Relaxed structures: Al2AsP

Biaxial strain was applied to Al2AsP in the (10-10) plane. Positive strain is tensile. The atoms and the rest of the lattice relaxed, so that the only stress is the imposed one.

Al2AsP (P3m1), -1.5% biaxial strain in the (10-10) plane, relaxed in PBE (VASP):
{"group": "Cm", "cell": {"a": 6.933, "b": 3.904, "c": 6.414, "beta": 90.01}, "sites": [["Al", "2a", 0.1675, 0.5, 0.4915], ["Al", "2a", 0.3328, 0, 0.008], ["As", "2a", 0.1631, 0.5, 0.8749], ["P", "2a", 0.3367, 0, 0.3775]]}

Al2AsP (P3m1), +1.5% biaxial strain in the (10-10) plane, relaxed in PBE (VASP):
{"group": "Cm", "cell": {"a": 6.803, "b": 4.023, "c": 6.61, "beta": 90.01}, "sites": [["Al", "2a", 0.1661, 0.5, 0.5065], ["Al", "2a", 0.3337, 0, 0.9905], ["As", "2a", 0.1699, 0.5, 0.1263], ["P", "2a", 0.3304, 0, 0.6246]]}

Al2AsP (P3m1), +3% biaxial strain in the (10-10) plane, relaxed in PBE (VASP):
{"group": "Cm", "cell": {"a": 6.746, "b": 4.083, "c": 6.707, "beta": 90.01}, "sites": [["Al", "2a", 0.1662, 0.5, 0.01], ["Al", "2a", 0.3343, 0, 0.4941], ["As", "2a", 0.3273, 0, 0.8733], ["P", "2a", 0.1722, 0.5, 0.3746]]}

Al2AsP (P3m1), +3% biaxial strain in the (10-10) plane, other dimensions held, relaxed in PBE (VASP):
{"group": "Cm", "cell": {"a": 6.865, "b": 4.083, "c": 6.707, "beta": 90.0}, "sites": [["Al", "2a", 0.1663, 0.5, 0.0094], ["Al", "2a", 0.334, 0, 0.4935], ["As", "2a", 0.3297, 0, 0.8741], ["P", "2a", 0.1699, 0.5, 0.375]]}
